Cubic Cu3SbTe4 from first principles

Cu3SbTe4 was modelled from Ag3SbTe4 (Pm-3m) by replacing Ag by Cu.

We optimised the atoms and lattice with plane-wave PBEsol in VASP, keeping the symmetry. For comparison we relaxed it with the machine-learned potential PET-OMat-S.

Computing times, on virtual CPUs of a shared server
Method | k-points | One run
PBEsol (VASP) | 7×7×7 | 2.3 min on 1 CPU
rSCAN (VASP) | 7×7×7 | 6.1 min on 2 CPUs
PET-OMat-S | n/a | under 1 s on 1 CPU
One run is the wall time to compute the 8-atom cell from scratch, at fixed geometry with those k-points, plus any analysis of its bands, orbitals and charges, which differs between methods.

A machine-learned potential finds that this structure, once disturbed, distorts and gains at least 45 meV per atom. The density of states is a broadened average over interpolated bands, and can be 20% or more from the value at the Fermi level itself. PBEsol: This metal's shear constants change too much with the k-mesh or smearing to give.

The crystal is cubic (Pm-3m). Its primitive cell in extended XYZ format, in Å:
8
Lattice="5.6822 0 0 0 5.6822 0 0 0 5.6822" pbc="T T T"
Cu 0 2.841 2.841
Cu 2.841 0 2.841
Cu 2.841 2.841 0
Sb 2.841 2.841 2.841
Te 2.841 0 0
Te 0 2.841 0
Te 0 0 2.841
Te 0 0 0

At 0 K, PET-OMat-S finds it unstable, with imaginary vibration in a supercell of 64 atoms (down to 69i cm⁻¹). In PBEsol it is unstable against its elements.

Property | PBEsol | PET-OMat-S
Formation energy (eV/atom) | 0.226 | 0.194
Volume per atom (Å³) | 22.93 | 23.82
Bulk modulus (GPa) | 72 | 65
Density of states at E_F (states/eV per atom) | 0.56 | n/a
Highest phonon at Γ (cm⁻¹) | 209 | 204

It has no band gap in PBEsol, and the states at the Fermi level are mainly Te p and Cu d.